Relaxed structures: RuNiSi4

In RuNiSi4 at 2 GPa, every Ru atom was replaced by Mo, Ir or Pt. Each began in the structure of RuNiSi4, and the atoms and the lattice relaxed at 2 GPa within its symmetry.

MoNiSi4 (R-3m), at 2 GPa, relaxed in PBEsol (GPAW):
{"group": "R-3m", "cell": {"a": 3.681, "c": 21.646}, "sites": [["Mo", "3a", 0, 0, 0], ["Ni", "3b", 0, 0, 0.5], ["Si", "6c", 0, 0, 0.1235], ["Si", "6c", 0, 0, 0.3948]]}

PtNiSi4 (R-3m), at 2 GPa, relaxed in PBEsol (GPAW):
{"group": "R-3m", "cell": {"a": 3.951, "c": 19.261}, "sites": [["Ni", "3b", 0, 0, 0.5], ["Pt", "3a", 0, 0, 0], ["Si", "6c", 0, 0, 0.1302], ["Si", "6c", 0, 0, 0.3802]]}
